Relaxed structures: CuAu5

In CuAu5, every Cu atom was replaced by Mn, Fe or Pt. Each began in the structure of CuAu5, and the atoms and the lattice relaxed within its symmetry.

MnAu5 (C2/m), spin-polarized, relaxed in PBEsol (VASP):
{"group": "C2/m", "cell": {"a": 9.122, "b": 3.957, "c": 5.811, "beta": 108.58}, "sites": [["Au", "2c", 0, 0, 0.5], ["Au", "4i", 0.1614, 0.5, 0.3255], ["Au", "4i", 0.1661, 0.5, 0.8379], ["Mn", "2a", 0, 0, 0]]}

FeAu5 (C2/m), spin-polarized, relaxed in PBEsol (VASP):
{"group": "C2/m", "cell": {"a": 9.435, "b": 2.866, "c": 7.91, "beta": 114.42}, "sites": [["Au", "2c", 0, 0, 0.5], ["Au", "4i", 0.16, 0.5, 0.8415], ["Au", "4i", 0.1656, 0.5, 0.32], ["Fe", "2a", 0, 0, 0]]}

PtAu5 (C2/m), relaxed in r2SCAN (VASP):
{"group": "C2/m", "cell": {"a": 9.562, "b": 2.966, "c": 7.999, "beta": 114.89}, "sites": [["Au", "2c", 0, 0, 0.5], ["Au", "4i", 0.1636, 0.5, 0.8363], ["Au", "4i", 0.1677, 0.5, 0.3292], ["Pt", "2a", 0, 0, 0]]}

PtAu5 (C2/m), relaxed in PBEsol (VASP):
{"group": "C2/m", "cell": {"a": 9.488, "b": 2.888, "c": 8.031, "beta": 115.11}, "sites": [["Au", "2c", 0, 0, 0.5], ["Au", "4i", 0.164, 0.5, 0.8359], ["Au", "4i", 0.1674, 0.5, 0.3295], ["Pt", "2a", 0, 0, 0]]}
